Relaxed structures: Cs4RbCuSb2

A uniaxial stress strained Cs4RbCuSb2 along [1-100]. Positive strain is tensile. Indices refer to the conventional cell of the ordered crystal (R-3m). The atoms and the rest of the lattice relaxed, so that the only stress is the imposed one.

Cs4RbCuSb2 (R-3m), -1% uniaxial strain along [1-100], relaxed in HSE06 (VASP):
{"group": "C2/m", "cell": {"a": 11.113, "b": 6.533, "c": 10.625, "beta": 111.32}, "sites": [["Cs", "4i", 0.1394, 0, 0.4183], ["Cs", "4i", 0.2145, 0.5, 0.146], ["Cu", "2d", 0, 0.5, 0.5], ["Rb", "2a", 0, 0, 0], ["Sb", "4i", 0.0871, 0.5, 0.7546]]}

Cs4RbCuSb2 (R-3m), -1% uniaxial strain along [1-100], relaxed in PBEsol (VASP):
{"group": "C2/m", "cell": {"a": 10.88, "b": 6.392, "c": 10.397, "beta": 111.29}, "sites": [["Cs", "4i", 0.1406, 0, 0.4221], ["Cs", "4i", 0.2148, 0.5, 0.1467], ["Cu", "2d", 0, 0.5, 0.5], ["Rb", "2a", 0, 0, 0], ["Sb", "4i", 0.0877, 0.5, 0.7563]]}

Cs4RbCuSb2 (R-3m), -1% uniaxial strain along [1-100], relaxed in r2SCAN (VASP):
{"group": "C2/m", "cell": {"a": 11.077, "b": 6.512, "c": 10.57, "beta": 111.67}, "sites": [["Cs", "4i", 0.1426, 0, 0.426], ["Cs", "4i", 0.2153, 0.5, 0.1459], ["Cu", "2d", 0, 0.5, 0.5], ["Rb", "2a", 0, 0, 0], ["Sb", "4i", 0.0856, 0.5, 0.754]]}

Cs4RbCuSb2 (R-3m), +1% uniaxial strain along [1-100], relaxed in HSE06 (VASP):
{"group": "C2/m", "cell": {"a": 11.337, "b": 6.436, "c": 10.518, "beta": 109.88}, "sites": [["Cs", "4i", 0.1386, 0, 0.418], ["Cs", "4i", 0.2155, 0.5, 0.1462], ["Cu", "2d", 0, 0.5, 0.5], ["Rb", "2a", 0, 0, 0], ["Sb", "4i", 0.0843, 0.5, 0.7548]]}

Cs4RbCuSb2 (R-3m), +1% uniaxial strain along [1-100], relaxed in PBEsol (VASP):
{"group": "C2/m", "cell": {"a": 11.1, "b": 6.293, "c": 10.286, "beta": 109.78}, "sites": [["Cs", "4i", 0.14, 0, 0.4223], ["Cs", "4i", 0.2156, 0.5, 0.1468], ["Cu", "2d", 0, 0.5, 0.5], ["Rb", "2a", 0, 0, 0], ["Sb", "4i", 0.0848, 0.5, 0.7565]]}

Cs4RbCuSb2 (R-3m), +1% uniaxial strain along [1-100], relaxed in r2SCAN (VASP):
{"group": "C2/m", "cell": {"a": 11.301, "b": 6.405, "c": 10.433, "beta": 109.76}, "sites": [["Cs", "4i", 0.141, 0, 0.4257], ["Cs", "4i", 0.2152, 0.5, 0.1462], ["Cu", "2d", 0, 0.5, 0.5], ["Rb", "2a", 0, 0, 0], ["Sb", "4i", 0.0843, 0.5, 0.7541]]}

Cs4RbCuSb2 (R-3m), +2% uniaxial strain along [1-100], relaxed in HSE06 (VASP):
{"group": "C2/m", "cell": {"a": 11.451, "b": 6.383, "c": 10.443, "beta": 108.9}, "sites": [["Cs", "4i", 0.1376, 0, 0.4182], ["Cs", "4i", 0.2153, 0.5, 0.1463], ["Cu", "2d", 0, 0.5, 0.5], ["Rb", "2a", 0, 0, 0], ["Sb", "4i", 0.0841, 0.5, 0.7549]]}

Cs4RbCuSb2 (R-3m), +2% uniaxial strain along [1-100], relaxed in PBEsol (VASP):
{"group": "C2/m", "cell": {"a": 11.212, "b": 6.241, "c": 10.212, "beta": 108.73}, "sites": [["Cs", "4i", 0.1391, 0, 0.4224], ["Cs", "4i", 0.2153, 0.5, 0.1468], ["Cu", "2d", 0, 0.5, 0.5], ["Rb", "2a", 0, 0, 0], ["Sb", "4i", 0.0847, 0.5, 0.7565]]}

Cs4RbCuSb2 (R-3m), +2% uniaxial strain along [1-100], relaxed in r2SCAN (VASP):
{"group": "C2/m", "cell": {"a": 11.416, "b": 6.355, "c": 10.357, "beta": 108.72}, "sites": [["Cs", "4i", 0.14, 0, 0.4258], ["Cs", "4i", 0.2146, 0.5, 0.1462], ["Cu", "2d", 0, 0.5, 0.5], ["Rb", "2a", 0, 0, 0], ["Sb", "4i", 0.0844, 0.5, 0.7541]]}

Cs4RbCuSb2 (R-3m), +2% uniaxial strain along [1-100], other dimensions held, relaxed in HSE06 (VASP):
{"group": "C2/m", "cell": {"a": 11.449, "b": 6.481, "c": 10.602, "beta": 111.1}, "sites": [["Cs", "4i", 0.1388, 0, 0.4176], ["Cs", "4i", 0.2167, 0.5, 0.1463], ["Cu", "2d", 0, 0.5, 0.5], ["Rb", "2a", 0, 0, 0], ["Sb", "4i", 0.0821, 0.5, 0.755]]}

Cs4RbCuSb2 (R-3m), +2% uniaxial strain along [1-100], other dimensions held, relaxed in PBEsol (VASP):
{"group": "C2/m", "cell": {"a": 11.209, "b": 6.345, "c": 10.379, "beta": 111.1}, "sites": [["Cs", "4i", 0.1403, 0, 0.4223], ["Cs", "4i", 0.2166, 0.5, 0.147], ["Cu", "2d", 0, 0.5, 0.5], ["Rb", "2a", 0, 0, 0], ["Sb", "4i", 0.0828, 0.5, 0.7565]]}

Cs4RbCuSb2 (R-3m), +2% uniaxial strain along [1-100], other dimensions held, relaxed in r2SCAN (VASP):
{"group": "C2/m", "cell": {"a": 11.412, "b": 6.46, "c": 10.532, "beta": 111.17}, "sites": [["Cs", "4i", 0.1416, 0, 0.4249], ["Cs", "4i", 0.2168, 0.5, 0.1468], ["Cu", "2d", 0, 0.5, 0.5], ["Rb", "2a", 0, 0, 0], ["Sb", "4i", 0.0817, 0.5, 0.7542]]}
